Crystal record: W2VReS8 (Imm2)

The starting structure is that of WS2 (P6_3/mmc), with 1/4 of the W replaced by V and 1/4 of the W replaced by Re in one ordered arrangement.

Method
VASP relaxed the cell in rev-vdW-DF2, with PBE PAW potentials (S, V_sv, W_sv, Re), a 500 eV cutoff, Gaussian smearing of 0.1 eV. That geometry also served for r2SCAN (VASP).

Computing times, on virtual CPUs of a shared Intel Xeon server
Method | k-points | One run
rev-vdW-DF2 (VASP) | 9×9×9 | 3.2 min on 12 CPUs
r2SCAN (VASP) | 9×9×9 | 12 min on 4 CPUs
One run is the wall time to compute the 12-atom cell from scratch, at fixed geometry with those k-points, plus any analysis of its bands, orbitals and charges, which differs between methods.

Spin-orbit coupling is left out of the properties listed below, though the crystal holds Re and W. The formation energy's elemental references include the S8 molecule.

Structure
data_W2VReS8
_symmetry_space_group_name_H-M 'Imm2'
_symmetry_Int_Tables_number 44
_cell_length_a 3.143
_cell_length_b 24.631
_cell_length_c 5.451
_cell_angle_alpha 90
_cell_angle_beta 90
_cell_angle_gamma 90
loop_
_atom_site_label
_atom_site_fract_x
_atom_site_fract_y
_atom_site_fract_z
S1 0 0.3144 0.3335
S2 0 0.062 0.6611
S3 0 0.1856 0.3337
S4 0 0.4384 0.6709
V1 0 0 0.3332
W1 0 0.25 0.6669
Re1 0 0.5 0.3348

V has 6 S at 2.35 to 2.36 Å; Re has 6 S at 2.38 to 2.39 Å; W has 6 S at 2.41 Å.

Properties
Property | Method and value
Band gap (eV) | rev-vdW-DF2 gives 0.57, r2SCAN gives 0.65
Formation energy (eV/atom) | rev-vdW-DF2 gives −0.956
Volume per atom (Å³) | rev-vdW-DF2 gives 17.58
Harmonic-mean electron mass (m_e) | rev-vdW-DF2 gives 0.765, r2SCAN gives 0.762
Harmonic-mean hole mass (m_e) | rev-vdW-DF2 gives 0.82, r2SCAN gives 0.79

In rev-vdW-DF2 the gap is indirect; the valence edge is mainly V d, W d and S p; the conduction edge is mainly Re d and V d.